Computed properties of Hf2CoPt3Si4 (Cm)

Hf2CoPt3Si4 was derived from Hf2CoNi3Si4 (Cm; itself made from HfNi2Si2 by substitution) by replacing Ni by Pt.

The DFT code relaxed the cell in PBEsol, with the DFT code's soft PAW datasets, plane waves to 420 eV, Gaussian smearing of 0.1 eV. A copy was also relaxed with the machine-learned potential PET-OMat-S.

Computing times, on virtual CPUs of a shared Intel Xeon (Granite Rapids) server
Method | k-points | One run
PBEsol | 10×10×5 | 3 min on 4 CPUs
r2SCAN | 10×10×5 | 5.3 min on 2 CPUs
PET-OMat-S | n/a | under 1 s on 1 CPU
One run is the wall time to compute the 10-atom cell from scratch, at fixed geometry with those k-points, plus any analysis of its bands, orbitals and charges, which differs between methods.

The density of states is a broadened average over interpolated bands, and can be 20% or more from the value at the Fermi level itself. The properties listed below are for a state with no moment on Co.

data_Hf2CoPt3Si4
_symmetry_space_group_name_H-M 'Cm'
_symmetry_Int_Tables_number 8
_cell_length_a 10.839
_cell_length_b 3.803
_cell_length_c 7.773
_cell_angle_alpha 90
_cell_angle_beta 110.85
_cell_angle_gamma 90
loop_
_atom_site_label
_atom_site_fract_x
_atom_site_fract_y
_atom_site_fract_z
Si1 0.3891 0 0.1956
Si2 0.611 0 0.2883
Si3 0.3911 0 0.6945
Si4 0.6133 0 0.8244
Co1 0.7496 0 0.1266
Pt1 0.256 0 0.3724
Pt2 0.7271 0 0.613
Pt3 0.2628 0 0.887
Hf1 0.0063 0 0.0031
Hf2 0.9937 0 0.495

At 0 K, PET-OMat-S finds no imaginary vibration in a supercell of 80 atoms.

Property | Method and value
Formation energy (eV/atom) | PBEsol gives −0.802, PET-OMat-S gives −0.758
Volume per atom (Å³) | PBEsol gives 14.97, PET-OMat-S gives 15.30
Bulk modulus (GPa) | PET-OMat-S gives 181
Density of states within 0.4 eV of E_F (states/eV per atom) | PBEsol gives 0.52

It has no band gap in PBEsol, and the states at the Fermi level are mainly Hf d, Co d and Pt d.